Relaxed structures: Ti5In2Bi

In Ti5In2Bi, one In atom in 8 was replaced by Ag, Cd or Tl. All runs used one cell of 32 atoms, in which the atoms and the lattice relaxed.

Ti5In2Bi (I4/mmm), relaxed in PBEsol:
{"group": "I4/mmm", "cell": {"a": 4.177, "c": 16.746}, "sites": [["Bi", "2b", 0, 0, 0.5], ["In", "4e", 0, 0, 0.2487], ["Ti", "2a", 0, 0, 0], ["Ti", "8g", 0, 0.5, 0.1226]]}

Ti5In2Bi (started in I4/mmm), relaxed in HSE06:
{"group": "C2/m", "cell": {"a": 5.931, "b": 5.932, "c": 8.967, "beta": 109.3}, "sites": [["Bi", "2b", 0, 0.5, 0], ["In", "4i", 0.2489, 0, 0.4978], ["Ti", "2a", 0, 0, 0], ["Ti", "8j", 0.128, 0.25, 0.7561]]}

Ag substituting for In in Ti5In2Bi (I4/mmm), 1 in 8, relaxed in r2SCAN:
32
Lattice="-8.3803 0.0001 -0.0002 -0.0001 8.3803 0.0002 2.0949 2.0949 -8.4967" pbc="T T T"
Ti -2.098 2.098 -8.494
Ti -6.283 6.283 -8.494
Bi 0.002 8.382 -8.492
Ti -4.188 2.096 -6.394
Ti -0.002 2.097 -6.392
Ti -6.284 4.192 -6.394
Ti -2.096 4.202 -6.408
Ti -4.178 6.284 -6.408
Ti -0.012 6.283 -6.406
Ti -6.283 8.378 -6.392
Ti -2.098 8.368 -6.406
In -6.284 2.096 -4.267
In -2.096 2.096 -4.273
In -6.285 6.284 -4.273
In -4.144 4.236 -4.228
In -0.046 4.236 -4.23
Ag -2.096 6.285 -4.24
In -4.144 8.334 -4.23
In -0.046 8.334 -4.229
Ti -4.189 2.093 -2.103
Ti -0.001 2.096 -2.105
Ti -6.287 4.192 -2.103
Ti -2.094 4.201 -2.091
Ti -4.18 6.287 -2.091
Ti -0.011 6.284 -2.092
Ti -6.284 8.379 -2.105
Ti -2.096 8.37 -2.092
Ti -8.378 0.002 0
Bi -6.287 2.093 -0.005
Bi -2.093 2.093 -0.002
Ti -4.193 4.188 -0.007
Bi -6.287 6.288 -0.002

Ag substituting for In in Ti5In2Bi (I4/mmm), 1 in 8, relaxed in PBEsol:
32
Lattice="-8.3082 -0.0001 0 0.0001 8.3082 0 2.0771 2.0771 -8.4109" pbc="T T T"
Ti -6.228 2.08 -8.407
Ti -2.081 2.081 -8.407
Ti -6.227 6.228 -8.407
Bi 0.002 8.311 -8.405
Ti -2.078 4.17 -6.351
Ti -4.138 6.23 -6.351
Ti -0.016 6.228 -6.35
Ti -2.08 8.292 -6.35
Ti -4.151 2.078 -6.336
Ti -0.004 2.079 -6.335
Ti -6.23 4.157 -6.336
Ti -6.229 8.305 -6.335
In -6.231 2.077 -4.227
In -2.077 2.077 -4.232
In -4.108 4.2 -4.182
In -0.047 4.201 -4.186
In -6.231 6.231 -4.232
Ag -2.077 6.231 -4.201
In -4.107 8.262 -4.186
In -0.046 8.262 -4.185
Ti -4.152 2.074 -2.076
Ti -0.002 2.078 -2.078
Ti -6.234 4.156 -2.076
Ti -2.074 4.164 -2.06
Ti -4.144 6.234 -2.06
Ti -0.01 6.231 -2.062
Ti -6.23 8.306 -2.078
Ti -2.077 8.298 -2.062
Bi -6.234 2.075 -0.006
Bi -2.075 2.075 -0.002
Ti -4.158 4.15 -0.01
Bi -6.233 6.234 -0.002

Ag substituting for In in Ti5In2Bi (I4/mmm), 1 in 8, relaxed in HSE06:
32
Lattice="-8.3567 0.0001 -0.0005 -0.0001 8.3567 0.0005 2.0887 2.0887 -8.482" pbc="T T T"
Ti -2.086 2.087 -8.48
Ti 2.087 6.271 -8.479
Bi 0.001 8.357 -8.475
Ti -4.176 2.09 -6.397
Ti -0.003 2.092 -6.393
Ti -6.267 4.181 -6.397
Ti -2.09 4.186 -6.412
Ti -4.171 6.267 -6.412
Ti -0.007 6.264 -6.407
Ti -2.093 8.349 -6.407
Ti -6.265 8.354 -6.393
In -6.266 2.091 -4.252
In -2.091 2.09 -4.263
In -6.267 6.266 -4.263
In -4.134 4.223 -4.226
In -0.045 4.223 -4.226
Ag -2.091 6.266 -4.222
In -4.134 8.312 -4.226
In -0.045 8.312 -4.227
Ti -4.176 2.087 -2.082
Ti -0.003 2.09 -2.088
Ti -6.269 4.18 -2.082
Ti -2.089 4.191 -2.076
Ti -4.166 6.268 -2.076
Ti -0.013 6.266 -2.078
Ti -2.091 8.344 -2.078
Ti -6.267 8.354 -2.088
Bi -6.27 2.086 -0.005
Bi -2.086 2.088 -0.002
Ti -4.176 4.18 -0.006
Bi -6.269 6.271 -0.002
Ti -0.004 8.353 -0.006

Cd substituting for In in Ti5In2Bi (I4/mmm), 1 in 8, relaxed in r2SCAN:
32
Lattice="-8.4067 0.0002 -0.0003 -0.0002 8.4067 0.0003 2.1013 2.1013 -8.4827" pbc="T T T"
Ti -2.104 6.303 -8.479
Bi 0.001 8.408 -8.481
Ti -4.208 2.102 -6.39
Ti 0.004 2.102 -6.389
Ti -6.305 4.199 -6.39
Ti -2.102 4.202 -6.4
Ti -4.204 6.304 -6.4
Ti 0.001 6.304 -6.399
Ti -6.305 8.411 -6.389
Ti -2.103 8.408 -6.399
In -6.305 2.102 -4.258
In -2.103 2.102 -4.264
In -6.305 6.304 -4.264
Cd -2.103 6.304 -4.256
In -4.182 4.225 -4.22
In -0.021 4.224 -4.221
In -4.182 8.386 -4.221
In -0.021 8.386 -4.221
Ti -4.205 2.101 -2.091
Ti 0.002 2.102 -2.093
Ti -6.305 4.201 -2.091
Ti -2.102 4.208 -2.085
Ti -4.199 6.305 -2.085
Ti -0.005 6.304 -2.087
Ti -6.304 8.409 -2.093
Ti -2.103 8.402 -2.087
Ti -8.405 0.002 -0.002
Ti -4.205 0.002 0.001
Bi -6.307 2.1 -0.001
Bi -2.1 2.1 -0.001
Ti -8.405 4.202 0.001
Bi -6.307 6.307 -0.001

Cd substituting for In in Ti5In2Bi (I4/mmm), 1 in 8, relaxed in PBEsol:
32
Lattice="-8.3358 -0.0001 -0.0002 0.0001 8.3358 0.0002 2.0838 2.0838 -8.3931" pbc="T T T"
Ti -2.086 2.086 -8.392
Ti -6.25 6.249 -8.392
Bi 0.002 8.337 -8.391
Ti -4.172 2.084 -6.329
Ti 0.003 2.085 -6.328
Ti -6.252 4.164 -6.329
Ti -2.085 4.169 -6.339
Ti -4.167 6.251 -6.339
Ti -0.001 6.251 -6.339
Ti -6.251 8.339 -6.328
Ti -2.085 8.334 -6.339
In -6.251 2.084 -4.216
In -2.085 2.084 -4.22
In -4.147 4.189 -4.174
In -0.021 4.189 -4.176
In -6.251 6.251 -4.22
Cd -2.084 6.251 -4.212
In -4.147 8.314 -4.176
In -0.021 8.315 -4.175
Ti -4.169 2.083 -2.063
Ti 0.002 2.085 -2.065
Ti -6.252 4.166 -2.063
Ti -2.083 4.172 -2.055
Ti -4.164 6.252 -2.055
Ti -0.004 6.251 -2.057
Ti -6.251 8.337 -2.065
Ti -2.085 8.332 -2.057
Ti -8.334 0.002 0
Bi -6.254 2.082 -0.002
Bi -2.082 2.082 -0.001
Ti -4.17 4.166 0.001
Bi -6.254 6.253 -0.001

Cd substituting for In in Ti5In2Bi (I4/mmm), 1 in 8, relaxed in HSE06:
32
Lattice="-8.3788 -0.0005 -0.0005 0.0005 8.3788 0.0005 2.0944 2.0944 -8.4746" pbc="T T T"
Ti -2.093 2.095 -8.473
Ti -6.283 6.285 -8.473
Ti -2.095 6.283 -8.47
Bi 0.001 8.379 -8.472
Ti -4.194 2.095 -6.399
Ti 0.004 2.096 -6.397
Ti -6.283 4.185 -6.399
Ti -2.095 4.186 -6.41
Ti -4.192 6.283 -6.41
Ti 0.004 6.282 -6.407
Ti -6.282 8.383 -6.397
Ti -2.096 8.382 -6.407
In -2.096 2.095 -4.257
In -6.283 6.283 -4.257
In -6.283 2.095 -4.249
In -4.169 4.209 -4.22
In -0.02 4.209 -4.221
Cd -2.095 6.283 -4.247
In -4.169 8.358 -4.221
In -0.02 8.358 -4.221
Ti -4.192 2.094 -2.072
Ti 0.002 2.095 -2.077
Ti -6.284 4.187 -2.072
Ti -2.095 4.194 -2.069
Ti -4.184 6.283 -2.069
Ti -0.005 6.283 -2.072
Ti -6.283 8.38 -2.077
Ti -2.096 8.373 -2.072
Bi -6.287 2.092 -0.002
Bi -2.092 2.094 -0.002
Bi -6.285 6.286 -0.002
Ti -0.001 8.377 -0.004

Tl substituting for In in Ti5In2Bi (I4/mmm), 1 in 8, relaxed in r2SCAN:
32
Lattice="-8.4296 -0.0001 -0.0003 0.0001 8.4296 0.0003 2.1072 2.1072 -8.4664" pbc="T T T"
Bi -4.214 4.215 -8.465
Bi -0.001 4.215 -8.463
Bi -4.214 8.429 -8.463
Ti -4.213 2.107 -6.39
Ti -0.002 2.105 -6.391
Ti -6.322 4.217 -6.39
Ti -2.108 4.214 -6.386
Ti -4.215 6.322 -6.386
Ti 0 6.325 -6.387
Ti -6.325 8.427 -6.391
Ti -2.105 8.43 -6.387
In -6.323 2.107 -4.256
In -2.107 2.107 -4.256
In -6.323 6.322 -4.256
In -4.229 4.2 -4.211
In 0.015 4.2 -4.212
Tl -2.107 6.322 -4.245
In -4.229 8.444 -4.212
In 0.015 8.444 -4.21
Ti -4.213 2.107 -2.077
Ti -0.002 2.107 -2.076
Ti -6.322 4.216 -2.077
Ti -2.107 4.204 -2.08
Ti -4.225 6.322 -2.08
Ti 0.01 6.322 -2.079
Ti -6.322 8.428 -2.076
Ti -2.107 8.44 -2.079
Ti -4.216 0.001 0
Ti 0.001 0.001 -0.001
Ti -4.216 4.214 -0.004
Ti 0.001 4.214 0
Bi -2.108 6.322 -0.008

Tl substituting for In in Ti5In2Bi (I4/mmm), 1 in 8, relaxed in PBEsol:
32
Lattice="-8.3679 0 -0.0001 0 8.3679 0.0001 2.0919 2.0919 -8.3645" pbc="T T T"
Bi -4.183 4.185 -8.362
Bi -0.001 4.185 -8.361
Bi -4.183 8.367 -8.361
Ti -4.183 2.092 -6.317
Ti -0.002 2.089 -6.319
Ti -6.276 4.185 -6.317
Ti -2.092 4.182 -6.314
Ti -4.186 6.276 -6.314
Ti 0.002 6.279 -6.316
Ti -6.279 8.366 -6.319
Ti -2.089 8.37 -6.316
In -6.276 2.092 -4.206
In -2.092 2.092 -4.206
In -4.198 4.17 -4.159
In 0.014 4.17 -4.16
In -6.276 6.276 -4.206
Tl -2.092 6.276 -4.197
In -4.198 8.382 -4.16
In 0.014 8.382 -4.158
Ti -2.092 4.173 -2.05
Ti -4.194 6.276 -2.05
Ti -4.183 2.092 -2.046
Ti -0.001 2.092 -2.045
Ti -6.276 4.185 -2.046
Ti 0.011 6.276 -2.049
Ti -6.276 8.367 -2.045
Ti -2.092 8.379 -2.049
Ti -4.185 0.001 0
Ti 0.001 0.001 -0.001
Ti -4.185 4.183 -0.003
Ti 0.001 4.183 0
Bi -2.093 6.275 -0.009

Tl substituting for In in Ti5In2Bi (I4/mmm), 1 in 8, relaxed in HSE06:
32
Lattice="-8.3981 -0.0004 -0.0007 0.0004 8.3981 0.0007 2.0989 2.0989 -8.4578" pbc="T T T"
Bi -0.001 4.199 -8.455
Bi -4.199 8.396 -8.455
Ti -4.197 2.099 -6.4
Ti -0.003 2.097 -6.4
Ti -6.298 4.201 -6.4
Ti -2.1 4.198 -6.396
Ti -4.199 6.297 -6.396
Ti 0.001 6.3 -6.397
Ti -6.3 8.395 -6.4
Ti -2.097 8.398 -6.397
In -6.299 2.099 -4.25
In -2.1 2.099 -4.249
In -4.212 4.185 -4.21
In 0.013 4.185 -4.21
In -6.299 6.298 -4.249
Tl -2.1 6.298 -4.237
In -4.212 8.411 -4.21
In 0.014 8.411 -4.208
Ti -4.197 2.099 -2.059
Ti -0.003 2.099 -2.058
Ti -6.299 4.2 -2.059
Ti -2.1 4.189 -2.061
Ti -4.209 6.297 -2.061
Ti 0.01 6.298 -2.06
Ti -6.299 8.395 -2.058
Ti -2.099 8.407 -2.06
Ti -8.396 0.002 -0.002
Ti -4.201 0.001 0
Bi -6.298 2.1 0
Ti -8.396 4.196 0
Ti -4.2 4.197 -0.004
Bi -2.099 6.298 -0.006
